Computed properties of CoPdGe2 (P21/c)

CoPdGe2 was derived from PdGe (Pnma) by making a 2 + 2 superlattice of Pd and Co (010) planes.

How was it computed?
Our DFT code relaxed the cell in r2SCAN, with our DFT code's soft PAW datasets, plane waves to 500 eV, Gaussian smearing of 0.1 eV. That geometry also served for the hybrid HSE06 (our DFT code). A copy was also relaxed with PBEsol (our DFT code) and the machine-learned potential PET-OMat-S.

Computing times, on virtual CPUs of a shared AMD EPYC server
Method | k-points | One run
r2SCAN (our DFT code) | 6×5×5 | 78 s on 2 CPUs
r2SCAN (VASP) | 6×5×5 | not given
PBEsol (our DFT code) | 6×5×5 | 1.9 min on 1 CPU
r2SCAN (our DFT code, second run) | 6×5×5 | 63 s on 2 CPUs
HSE06 (our DFT code) | 6×5×5 | 85 s on 12 CPUs
PET-OMat-S | n/a | under 1 s on 1 CPU
One run is the wall time to compute the 16-atom cell from scratch, at fixed geometry with those k-points, plus any analysis of its bands, orbitals and charges, which differs between methods.

The properties listed below are for a state with no moment on Co. HSE06 tends to make a metal's bands too wide and its moments too large, so a GGA is often nearer to measurement. The density of states is a broadened average over interpolated bands, and can be 20% or more from the value at the Fermi level itself.

Where are the atoms?
The crystal is monoclinic, P21/c (No. 14), with a = 6.825 Å, b = 6.130 Å, c = 5.504 Å, β = 90.1°. Its sites are Ge 4e (0.392, 0.057, 0.307), 4e (0.140, 0.598, 0.187); Co 4e (0.612, 0.199, 0.005); Pd 4e (0.139, 0.309, 0.499).

What does the calculation predict?
Property | r2SCAN | HSE06 | PBEsol | PET-OMat-S
Formation energy (eV/atom) | −0.256 | n/a | −0.412 | −0.333
Volume per atom (Å³) | 14.39 | n/a | 14.16 | 14.84
Bulk modulus (GPa) | n/a | n/a | n/a | 138
Density of states within 0.4 eV of E_F (states/eV per atom) | 0.35 | 0.22 | 0.38 | n/a

It has no band gap in r2SCAN. It has none in HSE06 either.

What is known of its stability?
At 0 K, PBEsol finds no imaginary vibration at the zone centre.